Relaxed structures: Sn

One point defect at a time was put into pure Sn: Sn vacancy; F interstitial; Cu interstitial. The perfect cell has 32 atoms. Its lattice was held, and the atoms relaxed.

A neutral Sn vacancy in Sn (Fd-3m), 32-atom cell, relaxed in PBE:
{"group": "I-43m", "cell": {"a": 13.313}, "sites": [["Sn", "6b", 0, 0, 0.5], ["Sn", "8c", 0.0996, 0.0996, 0.9004], ["Sn", "24g", 0.0043, 0.2431, 0.7569], ["Sn", "24g", 0.1268, 0.3727, 0.6273]]}

A neutral F interstitial in Sn (Fd-3m), 32-atom cell, relaxed in PBE:
{"group": "R3m", "cell": {"a": 18.827, "c": 11.529}, "sites": [["F", "3a", 0, 0, 0.5194], ["Sn", "3a", 0, 0, 0.7153], ["Sn", "3a", 0, 0, 0.9798], ["Sn", "9b", 0.0015, 0.5007, 0.001], ["Sn", "9b", 0.0825, 0.1649, 0.4208], ["Sn", "9b", 0.0865, 0.1729, 0.6705], ["Sn", "9b", 0.162, 0.081, 0.084], ["Sn", "9b", 0.1661, 0.0831, 0.334], ["Sn", "9b", 0.167, 0.334, 0.0839], ["Sn", "18c", 0.0825, 0.4147, 0.4211], ["Sn", "18c", 0.0845, 0.4173, 0.6711]]}

A neutral Cu interstitial in Sn (Fd-3m), 32-atom cell, relaxed in PBE:
{"group": "R-3m", "cell": {"a": 18.827, "c": 11.529}, "sites": [["Cu", "3a", 0, 0, 0], ["Sn", "6c", 0, 0, 0.3753], ["Sn", "18h", 0.0014, 0.5007, 0.3757], ["Sn", "18h", 0.0831, 0.1662, 0.294], ["Sn", "18h", 0.0841, 0.1682, 0.0442], ["Sn", "36i", 0.0003, 0.2503, 0.3754]]}
